Relaxed structures: Hf4Nb2Al3C3

One point defect at a time was put into Hf4Nb2Al3C3: C vacancy (site 2 of 2); C-on-Al antisite (site 1 of 2); C interstitial. The perfect cell has 24 atoms. Its lattice was held, and the atoms relaxed.

A neutral C vacancy (site 2 of 2) in Hf4Nb2Al3C3 (C2/c), 24-atom cell, relaxed in r2SCAN:
23
Lattice="4.8141 -2.7811 0.0013 4.8141 2.7811 0.0013 -3.211 0 14.1406" pbc="T T T"
C 2.389 -1.357 0.001
C 4.005 1.406 0
Nb 3.919 -0.428 1.174
Hf 0.779 -0.526 1.345
Hf 7.243 -0.441 1.276
Al 3.942 -2.152 3.538
Al 5.488 0.316 3.543
Al 2.586 0.424 3.532
Hf 0.796 -0.478 5.761
Hf 7.227 -0.463 5.793
Nb 4.023 -0.482 5.906
C 2.416 -1.393 7.076
C 0.803 1.376 7.066
C 4.017 1.376 7.072
Nb 2.402 0.46 8.239
Hf -0.794 0.441 8.38
Hf 5.635 0.46 8.353
Al 0.986 -0.425 10.6
Al 3.901 -0.327 10.594
Al 2.361 2.139 10.622
Hf -0.736 0.453 12.795
Hf 5.585 0.454 12.865
Nb 2.426 0.55 12.973

A neutral C vacancy (site 2 of 2) in Hf4Nb2Al3C3 (C2/c), 24-atom cell, relaxed in PBEsol:
23
Lattice="4.7794 -2.7609 0.0009 4.7794 2.7609 0.0009 -3.1891 0 14.1042" pbc="T T T"
C 2.376 -1.355 0.001
C 3.98 1.389 0
Nb 3.894 -0.429 1.174
Hf 0.775 -0.514 1.327
Hf 7.186 -0.444 1.269
Al 3.924 -2.149 3.526
Al 5.449 0.337 3.53
Al 2.548 0.413 3.523
Hf 0.789 -0.474 5.755
Hf 7.172 -0.46 5.779
Nb 3.994 -0.477 5.891
C 0.797 1.368 7.05
C 2.399 -1.379 7.056
C 3.984 1.363 7.053
Nb 2.383 0.458 8.217
Hf -0.791 0.439 8.349
Hf 5.594 0.457 8.33
Al 0.96 -0.413 10.575
Al 3.879 -0.34 10.568
Al 2.356 2.135 10.594
Hf -0.738 0.451 12.776
Hf 5.552 0.452 12.835
Nb 2.409 0.542 12.935

A neutral C-on-Al antisite (site 1 of 2) in Hf4Nb2Al3C3 (C2/c), 24-atom cell, relaxed in r2SCAN:
{"group": "C2", "cell": {"a": 9.628, "b": 5.562, "c": 14.501, "beta": 102.78}, "sites": [["Al", "2a", 0, 0.1169, 0], ["Al", "4c", 0.1528, 0.5759, 0.9996], ["Al", "4c", 0.154, 0.4463, 0.4991], ["C", "2b", 0, 0.707, 0.5], ["C", "4c", 0.0816, 0.2603, 0.7453], ["C", "4c", 0.0859, 0.7546, 0.2569], ["C", "4c", 0.2493, 0.7564, 0.7427], ["Hf", "4c", 0.1123, 0.9221, 0.8357], ["Hf", "4c", 0.1128, 0.0885, 0.3473], ["Hf", "4c", 0.2143, 0.0931, 0.6528], ["Hf", "4c", 0.2204, 0.9231, 0.1641], ["Nb", "4c", 0.054, 0.5948, 0.6554], ["Nb", "4c", 0.0577, 0.4229, 0.1725]]}

A neutral C-on-Al antisite (site 1 of 2) in Hf4Nb2Al3C3 (C2/c), 24-atom cell, relaxed in PBEsol:
{"group": "C2", "cell": {"a": 9.559, "b": 5.522, "c": 14.46, "beta": 102.73}, "sites": [["Al", "2a", 0, 0.1143, 0], ["Al", "4c", 0.1516, 0.4493, 0.4991], ["Al", "4c", 0.1538, 0.5759, 0.9995], ["C", "2b", 0, 0.722, 0.5], ["C", "4c", 0.0812, 0.2599, 0.7444], ["C", "4c", 0.086, 0.7533, 0.2572], ["C", "4c", 0.2494, 0.7555, 0.7425], ["Hf", "4c", 0.1121, 0.9221, 0.835], ["Hf", "4c", 0.1129, 0.0863, 0.3485], ["Hf", "4c", 0.2135, 0.0908, 0.6517], ["Hf", "4c", 0.2205, 0.9219, 0.1649], ["Nb", "4c", 0.0543, 0.5952, 0.6564], ["Nb", "4c", 0.0582, 0.4217, 0.1731]]}

A neutral C interstitial in Hf4Nb2Al3C3 (C2/c), 24-atom cell, relaxed in r2SCAN (doubtful: the cell, or its vacuum, may be too small for this result):
25
Lattice="4.8141 -2.7811 0.0013 4.8141 2.7811 0.0013 -3.211 0 14.1406" pbc="T T T"
Nb 3.969 -0.592 1.176
Hf 7.2 -0.5 1.327
Hf 0.709 -0.44 1.271
C 3.825 -2.47 2.706
Al 5.293 -1.428 3.617
Al 2.562 -0.986 3.586
Al 4.343 1.17 3.563
Hf 7.286 -0.382 5.797
Hf 0.858 -0.423 5.888
Nb 4.084 -0.379 5.963
C 5.676 -1.313 7.142
C 2.467 -1.34 7.152
C 4.052 1.455 7.169
Nb 2.436 0.529 8.291
Hf -0.756 0.508 8.416
Hf 5.675 0.519 8.44
Al 3.837 -0.39 10.63
Al 2.432 2.139 10.636
Al 0.934 -0.346 10.66
Hf 5.559 0.399 12.809
Hf -0.85 0.427 12.867
Nb 2.369 0.432 12.999
C 2.336 -1.441 14.091
C 0.75 1.342 14.139
C 3.97 1.34 14.133

A neutral C interstitial in Hf4Nb2Al3C3 (C2/c), 24-atom cell, relaxed in PBEsol (doubtful: the cell, or its vacuum, may be too small for this result):
25
Lattice="4.7794 -2.7609 0.0009 4.7794 2.7609 0.0009 -3.1891 0 14.1042" pbc="T T T"
C 3.949 1.325 0.003
Nb 3.948 -0.594 1.176
Hf 7.166 -0.494 1.312
Hf 0.722 -0.447 1.277
C 3.859 -2.431 2.682
Al 5.323 -1.344 3.596
Al 2.543 -1.053 3.585
Al 4.205 1.178 3.554
Hf 7.213 -0.384 5.8
Hf 0.829 -0.415 5.859
Nb 4.037 -0.38 5.948
C 2.433 -1.323 7.128
C 5.615 -1.308 7.121
C 4.007 1.439 7.144
Nb 2.403 0.523 8.27
Hf -0.764 0.503 8.394
Hf 5.62 0.517 8.409
Al 0.922 -0.362 10.633
Al 3.827 -0.385 10.603
Al 2.4 2.139 10.609
Hf -0.834 0.421 12.838
Hf 5.533 0.394 12.786
Nb 2.361 0.426 12.966
C 2.334 -1.429 14.066
C 3.953 1.328 14.095
